Relaxed structures: FeTaS4

Biaxial strain was applied to FeTaS4 in the (001) plane. Positive strain is tensile. Indices refer to the conventional cell of the ordered crystal (Cmmm). On the tetragonal axes of the simpler crystal in which Fe and Ta aren't told apart, (001) is of the type {001}. The atoms and the rest of the lattice relaxed, so that the only stress is the imposed one.

FeTaS4 (Cmmm), -0.5% biaxial strain in the (001) plane, spin-polarized, relaxed in PBE (GPAW):
{"group": "Cmmm", "cell": {"a": 7.829, "b": 8.123, "c": 3.426}, "sites": [["Fe", "2c", 0, 0.5, 0.5], ["S", "4g", 0.1843, 0.5, 0], ["S", "4j", 0, 0.2104, 0.5], ["Ta", "2a", 0, 0, 0]]}

FeTaS4 (Cmmm), +0.5% biaxial strain in the (001) plane, spin-polarized, relaxed in PBE (GPAW):
{"group": "Cmmm", "cell": {"a": 7.908, "b": 8.205, "c": 3.407}, "sites": [["Fe", "2c", 0, 0.5, 0.5], ["S", "4g", 0.1848, 0.5, 0], ["S", "4j", 0, 0.2097, 0.5], ["Ta", "2a", 0, 0, 0]]}

FeTaS4 (Cmmm), +1% biaxial strain in the (001) plane, spin-polarized, relaxed in PBE (GPAW):
{"group": "Cmmm", "cell": {"a": 7.947, "b": 8.245, "c": 3.399}, "sites": [["Fe", "2c", 0, 0.5, 0.5], ["S", "4g", 0.1851, 0.5, 0], ["S", "4j", 0, 0.2091, 0.5], ["Ta", "2a", 0, 0, 0]]}

FeTaS4 (Cmmm), +1% biaxial strain in the (001) plane, other dimensions held, spin-polarized, relaxed in PBE (GPAW):
{"group": "Cmmm", "cell": {"a": 7.947, "b": 8.245, "c": 3.416}, "sites": [["Fe", "2c", 0, 0.5, 0.5], ["S", "4g", 0.1847, 0.5, 0], ["S", "4j", 0, 0.2085, 0.5], ["Ta", "2a", 0, 0, 0]]}
